Relaxed structures: Al4Te2SeS

Hydrostatic pressure was applied to Al4Te2SeS. The atoms and the lattice relaxed at each pressure.

Al4Te2SeS (P3m1), at 4 GPa, relaxed in PBE+D3(BJ):
{"group": "P3m1", "cell": {"a": 3.77, "c": 15.633}, "sites": [["Al", "1b", "1/3", "2/3", 0.4172], ["Al", "1b", "1/3", "2/3", 0.5773], ["Al", "1c", "2/3", "1/3", 0.0865], ["Al", "1c", "2/3", "1/3", 0.9256], ["S", "1a", 0, 0, 0.145], ["Se", "1a", 0, 0, 0.8536], ["Te", "1c", "2/3", "1/3", 0.3281], ["Te", "1c", "2/3", "1/3", 0.6666]]}

Al4Te2SeS (P3m1), at 8 GPa, relaxed in PBE+D3(BJ):
{"group": "P3m1", "cell": {"a": 3.697, "c": 15.274}, "sites": [["Al", "1b", "1/3", "2/3", 0.4165], ["Al", "1b", "1/3", "2/3", 0.5779], ["Al", "1c", "2/3", "1/3", 0.0874], ["Al", "1c", "2/3", "1/3", 0.925], ["S", "1a", 0, 0, 0.1481], ["Se", "1a", 0, 0, 0.8504], ["Te", "1c", "2/3", "1/3", 0.3245], ["Te", "1c", "2/3", "1/3", 0.6701]]}
